CsKH4N2 (Pm)

The starting structure is a calculated one from the Open Quantum Materials Database.

Method
The geometry is from PBEsol (our DFT code, 420 eV cutoff) under symmetry constraints. Single-point runs followed with the hybrid HSE06 (our DFT code). Values from the machine-learned potential PET-OMAD-S and r2SCAN (our DFT code) follow a separate relaxation.

Computing times, on virtual CPUs of a shared Intel Xeon server
Method | k-points | One run
PBEsol (our DFT code) | 5×7×4 | 78 s on 1 CPU
r2SCAN (our DFT code) | 5×7×4 | 40 s on 1 CPU
rMS-RPBEl (VASP) | 5×7×4 | not given
HSE06 (our DFT code) | 3×4×3 | 1.9 min on 1 CPU
HSE12 (VASP) | 3×4×3 | not given
RPA@r2SCAN (VASP) | n/a | not given
PET-OMAD-S | n/a | under 1 s on 1 CPU
One run is the wall time to compute the 8-atom cell from scratch, at fixed geometry with those k-points, plus any analysis of its bands, orbitals and charges, which differs between methods. The RPA's time for a cell covers about twenty starts of its program, on the primitive cell and several k-meshes, which count as one run.

Structure
The crystal is monoclinic (Pm). Its primitive cell in extended XYZ format, in Å:
8
Lattice="5.1389 0 -0.1362 0 4.0573 0 -1.3404 0 6.1896" pbc="T T T"
H 1.061 1.229 5.228
H 1.061 2.829 5.228
H 0.061 0.796 3.429
H 0.061 3.261 3.429
N -0.441 0 2.996
N 1.537 2.029 5.68
K 2.853 2.029 2.439
Cs 3.692 0 5.997

K has 2 H at 2.79 and 3 N at 2.77 to 2.95 Å.

Properties
Property | PBEsol | HSE06 | PET-OMAD-S | r2SCAN
Band gap (eV) | 1.81 | 3.19 | n/a | 2.34
Formation energy (eV/atom) | −0.380 | n/a | −0.397 | −0.390
Volume per atom (Å³) | 16.04 | n/a | 15.88 | 16.34
Harmonic-mean electron mass (m_e) | 0.430 | n/a | n/a | 0.445
Mean electronic permittivity | 2.85 | n/a | n/a | 2.61
Highest TO phonon at Γ (cm⁻¹) | 3361 | n/a | 3344 | 3450

In PBEsol the gap is indirect; the valence edge is mainly N p. Local-orbital PBEsol in the program SIESTA disagrees on the formation energy, giving −0.529 eV/atom. The cohesive energies that follow leave out zero-point motion and spin-orbit coupling. Auxiliary-field quantum Monte Carlo (AFQMC, in our DFT code with VASP) gives a cohesive energy of 2.97 ± 0.05 eV/atom at the PBEsol geometry, while PBEsol gives 3.10, r2SCAN gives 2.94, Hartree-Fock gives 1.74 and the RPA on Hartree-Fock's orbitals gives 2.71.

Stability
At 0 K, PBEsol finds it unstable, with imaginary vibration at the zone centre (down to 60i cm⁻¹). The RPA's numerical error is about 5 meV per atom in a crystal with a clear gap and 15 in one without, or at times three times that, so it doesn't resolve smaller differences. In RPA@r2SCAN (VASP), at the PBEsol geometry and so with some strain energy, this crystal's formation energy from the elements is −0.329 eV/atom.